Relaxed structures: MnWO4

In MnWO4, every Mn atom was replaced by Fe, Ni or Zn. Each began in the structure of MnWO4, and the atoms and the lattice relaxed within its symmetry.

MnWO4 (P2/c), spin-polarized, relaxed in WC (SIESTA):
{"group": "P2/c", "cell": {"a": 4.739, "b": 5.718, "c": 4.991, "beta": 91.19}, "sites": [["Mn", "2f", 0.5, 0.3218, 0.25], ["O", "4g", 0.2158, 0.1048, 0.4382], ["O", "4g", 0.2581, 0.3775, 0.8997], ["W", "2e", 0, 0.1787, 0.75]]}

FeWO4 (P2/c), spin-polarized, relaxed in WC (SIESTA):
{"group": "P2/c", "cell": {"a": 4.639, "b": 5.67, "c": 4.939, "beta": 90.31}, "sites": [["Fe", "2f", 0.5, 0.3437, 0.25], ["O", "4g", 0.2223, 0.1101, 0.0735], ["O", "4g", 0.2599, 0.3765, 0.598], ["W", "2e", 0, 0.1745, 0.75]]}

NiWO4 (P2/c), spin-polarized, relaxed in WC (SIESTA):
{"group": "P2/c", "cell": {"a": 4.531, "b": 5.643, "c": 4.914, "beta": 90.16}, "sites": [["Ni", "2f", 0.5, 0.3464, 0.25], ["O", "4g", 0.2249, 0.1087, 0.0721], ["O", "4g", 0.2622, 0.3806, 0.5925], ["W", "2e", 0, 0.1776, 0.75]]}

ZnWO4 (P2/c), relaxed in WC (SIESTA):
{"group": "P2/c", "cell": {"a": 4.678, "b": 5.718, "c": 4.934, "beta": 90.54}, "sites": [["O", "4g", 0.2175, 0.1039, 0.4353], ["O", "4g", 0.2578, 0.3785, 0.9021], ["W", "2e", 0, 0.1815, 0.75], ["Zn", "2f", 0.5, 0.3221, 0.25]]}

ZnWO4 (P2/c), held on the lattice of MnWO4, relaxed in r2SCAN (VASP):
{"group": "P2/c", "cell": {"a": 4.787, "b": 5.757, "c": 5.002, "beta": 91.07}, "sites": [["O", "4g", 0.2119, 0.1083, 0.4371], ["O", "4g", 0.256, 0.3724, 0.9013], ["W", "2e", 0, 0.1803, 0.75], ["Zn", "2f", 0.5, 0.3205, 0.25]]}

ZnWO4 (P2/c), held on the lattice of MnWO4, relaxed in PBEsol (VASP):
{"group": "P2/c", "cell": {"a": 4.733, "b": 5.712, "c": 4.983, "beta": 91.16}, "sites": [["O", "4g", 0.2136, 0.1079, 0.4357], ["O", "4g", 0.2581, 0.3743, 0.9015], ["W", "2e", 0, 0.1787, 0.75], ["Zn", "2f", 0.5, 0.3228, 0.25]]}

ZnWO4 (P2/c), held on the lattice of MnWO4, relaxed in WC (SIESTA):
{"group": "P2/c", "cell": {"a": 4.738, "b": 5.723, "c": 4.991, "beta": 91.18}, "sites": [["O", "4g", 0.214, 0.1058, 0.4375], ["O", "4g", 0.2578, 0.3764, 0.9012], ["W", "2e", 0, 0.1805, 0.75], ["Zn", "2f", 0.5, 0.3195, 0.25]]}
